Relaxed structures: Pb4SnSe5

One point defect at a time was put into Pb4SnSe5: Se vacancy (site 1 of 3); Pb vacancy (site 2 of 2). The perfect cell has 30 atoms. Its lattice was held, and the atoms relaxed.

Pb4SnSe5 (C2/m), relaxed in PBEsol:
{"group": "C2/m", "cell": {"a": 7.431, "b": 4.29, "c": 17.714, "beta": 98.04}, "sites": [["Pb", "4i", 0.1008, 0.5, 0.8031], ["Pb", "4i", 0.2001, 0, 0.601], ["Se", "2d", 0, 0.5, 0.5], ["Se", "4i", 0.0993, 0, 0.2979], ["Se", "4i", 0.1985, 0.5, 0.0953], ["Sn", "2a", 0, 0, 0]]}

A neutral Se vacancy (site 1 of 3) in Pb4SnSe5 (C2/m), 30-atom cell, relaxed in PBEsol:
29
Lattice="6.4356 -3.7156 0 0 7.4312 0 -2.1452 1.2385 17.5396" pbc="T T T"
Sn 0.013 -0.008 0.078
Sn 4.292 0.012 0.071
Sn 2.135 3.708 0.071
Se 2.133 1.221 1.683
Se 0.009 4.974 1.683
Pb 2.258 -1.303 3.371
Pb -0.099 2.424 3.392
Pb 4.286 2.59 3.392
Se 0.045 -0.026 5.141
Se 4.286 0.051 5.159
Se 2.099 3.694 5.159
Pb 4.289 -2.476 6.909
Pb 2.141 1.235 6.976
Pb 0.001 4.959 6.976
Se 2.159 -1.246 8.75
Se -0.014 2.473 8.755
Se 4.287 2.491 8.755
Pb 0.002 -0.001 10.523
Pb 4.297 0.012 10.528
Pb 2.138 3.704 10.528
Se 2.145 1.217 12.348
Se 0.018 4.965 12.348
Se 4.268 -2.464 12.351
Pb 2.155 -1.244 14.123
Pb -0.001 2.475 14.089
Pb 4.292 2.479 14.089
Se -0.049 0.029 15.964
Se 4.341 0.034 15.952
Se 2.141 3.655 15.952

A neutral Pb vacancy (site 2 of 2) in Pb4SnSe5 (C2/m), 30-atom cell, relaxed in PBEsol:
29
Lattice="6.4356 -3.7156 0 0 7.4312 0 -2.1452 1.2385 17.5396" pbc="T T T"
Se 2.089 1.271 1.606
Se 0.029 4.943 1.614
Se 4.314 4.934 1.614
Pb 2.135 -1.211 3.483
Pb -0.037 2.498 3.5
Pb 4.262 2.472 3.483
Se 4.251 0.023 5.123
Se 2.151 3.739 5.176
Se -0.017 7.415 5.176
Pb 4.271 -2.448 7.103
Pb 2.116 1.255 7.114
Pb -0.035 4.956 7.103
Se 4.273 2.56 8.723
Se 2.064 6.166 8.723
Se 0.044 2.452 8.781
Pb 0.009 0.009 10.547
Pb 2.142 3.703 10.547
Se 2.104 1.263 12.32
Se 4.315 4.867 12.393
Se 0.088 4.976 12.393
Pb 2.185 -1.24 13.999
Pb 0.053 2.447 13.998
Pb 4.311 2.443 13.999
Se 2.155 3.743 15.892
Se -0.019 7.409 15.892
Se 4.346 -0.032 15.998
Sn -2.138 1.237 17.521
Sn 2.164 1.228 17.522
Sn 0.005 4.948 17.521
